Relaxed structures: ZrTiO4

A uniaxial stress strained ZrTiO4 along [110]. Positive strain is tensile. The atoms and the rest of the lattice relaxed, so that the only stress is the imposed one.

ZrTiO4 (I-4m2), -0.5% uniaxial strain along [110], relaxed in PBEsol (VASP):
{"group": "F222", "cell": {"a": 5.47, "b": 5.511, "c": 10.163}, "sites": [["O", "8g", 0, 0, 0.1935], ["O", "8h", 0.25, 0.25, 0.5363], ["Ti", "4a", 0, 0, 0], ["Zr", "4d", 0.25, 0.25, 0.75]]}

ZrTiO4 (I-4m2), +0.5% uniaxial strain along [110], relaxed in PBEsol (VASP):
{"group": "F222", "cell": {"a": 5.484, "b": 5.525, "c": 10.128}, "sites": [["O", "8g", 0, 0, 0.194], ["O", "8h", 0.25, 0.25, 0.0359], ["Ti", "4a", 0, 0, 0], ["Zr", "4c", 0.25, 0.25, 0.25]]}

ZrTiO4 (I-4m2), +1% uniaxial strain along [110], relaxed in PBEsol (VASP):
{"group": "F222", "cell": {"a": 5.47, "b": 5.552, "c": 10.111}, "sites": [["O", "8g", 0, 0, 0.1942], ["O", "8h", 0.25, 0.25, 0.0357], ["Ti", "4a", 0, 0, 0], ["Zr", "4c", 0.25, 0.25, 0.25]]}

ZrTiO4 (I-4m2), +1% uniaxial strain along [110], other dimensions held, relaxed in PBEsol (VASP):
{"group": "F222", "cell": {"a": 5.497, "b": 5.552, "c": 10.145}, "sites": [["O", "8g", 0, 0, 0.1939], ["O", "8h", 0.25, 0.25, 0.0361], ["Ti", "4a", 0, 0, 0], ["Zr", "4c", 0.25, 0.25, 0.25]]}
